Crystal record: PdCuSnBi (P3m1)

This crystal was built from AuCuSnBi (P3m1; itself made from SnCu by substitution) by replacing Au by Pd.

r2SCAN: meta-GGA DFT (VASP), gave the structure
PBEsol: plane-wave DFT (VASP), relaxed for itself
MACE-MPA-0: machine-learned potential, relaxed for itself

Computing times, on virtual CPUs of a shared Intel Xeon server
Method | k-points | One run
r2SCAN (VASP) | 10×10×7 | not given
r2SCAN (GPAW) | 10×10×7 | 2.5 min on 8 CPUs
PBEsol (VASP) | 10×10×7 | not given
LAK (VASP) | 10×10×7 | not given
MACE-MPA-0 | n/a | under 1 s on 1 CPU
One run is the wall time to compute the 4-atom cell from scratch, at fixed geometry with those k-points, plus any analysis of its bands, orbitals and charges, which differs between methods.

The Fermi velocity is from interpolated bands, which at times puts it 10 to 20% too low. The density of states is a broadened average over interpolated bands, and can be 20% or more from the value at the Fermi level itself.

Trigonal, P3m1 (No. 156), with a = 4.227 Å, c = 5.366 Å
Cu 1a (0, 0, 0.996)
Sn 1c (2/3, 1/3, 0.751)
Pd 1a (0, 0, 0.511)
Bi 1b (1/3, 2/3, 0.242)

At 0 K, MACE-MPA-0 finds no imaginary vibration in a supercell of 32 atoms.

Property | r2SCAN | PBEsol | MACE-MPA-0
Formation energy (eV/atom) | −0.156 | −0.208 | −0.190
Volume per atom (Å³) | 20.76 | 20.30 | 21.28
Bulk modulus (GPa) | n/a | n/a | 74
Density of states at E_F (states/eV per atom) | 0.37 | 0.38 | n/a
Mean Fermi velocity (10⁵ m/s) | 9.9 | 9.5 | n/a

It has no band gap in r2SCAN.